Monoclinic Y3Sc2AlN6 from first principles

This crystal was built from Y3Sc2InN6 (C2/m; itself made from ScN by substitution) by replacing In by Al.

Structure relaxed by HSE06 in our DFT code. Relaxed separately: r2SCAN (our DFT code) and the machine-learned potential MACE-MPA-0.

Computing times, on virtual CPUs of a shared AMD EPYC server
Method | k-points | One run
HSE06 (our DFT code) | 6×6×4 | 1.8 min on 2 CPUs
r2SCAN (our DFT code) | 6×6×4 | 88 s on 1 CPU
DD-PBE0 (VASP) | 3×3×2 | not given
MACE-MPA-0 | n/a | under 1 s on 1 CPU
One run is the wall time to compute the 12-atom cell from scratch, at fixed geometry with those k-points, plus any analysis of its bands, orbitals and charges, which differs between methods. One run of DD-PBE0 (VASP) leaves out the run for its permittivity.

A machine-learned potential finds that this structure, once disturbed, distorts and gains at least 9 meV per atom.

The crystal is monoclinic (C2/m). Its primitive cell in fractional coordinates:
a, b, c = 5.638, 5.638, 6.547 Å; α, β, γ = 106.28°, 106.28°, 49.41°
N 0.6647 0.6647 0.8109
N 0 0 0
N 0.3353 0.3353 0.1891
N 0.6591 0.6591 0.3536
N 0 0 0.5
N 0.3409 0.3409 0.6464
Sc 0.8317 0.8317 0.6578
Sc 0.1683 0.1683 0.3422
Y 0.1656 0.1656 0.8227
Y 0.5 0.5 0
Y 0.8344 0.8344 0.1773
Al 0.5 0.5 0.5

At 0 K, PBEsol in our DFT code finds it unstable, with imaginary vibration at the zone centre (down to 237i cm⁻¹).

Property | Method and value
Band gap (eV) | HSE06 gives 1.27, r2SCAN gives 0.69
Formation energy (eV/atom) | HSE06 gives −1.668, r2SCAN gives −1.786, MACE-MPA-0 gives −1.560
Volume per atom (Å³) | HSE06 gives 12.52, r2SCAN gives 12.63, MACE-MPA-0 gives 12.78
Bulk modulus (GPa) | MACE-MPA-0 gives 182
Harmonic-mean hole mass (m_e) | r2SCAN gives 0.40
Shear modulus (GPa) | MACE-MPA-0 gives 114

In HSE06 the gap is nearly direct. Local-orbital LDA in the program CP2K disagrees on the band gap, giving 0.15 eV. PBEsol in our DFT code disagrees on the band gap, giving 0.18 eV.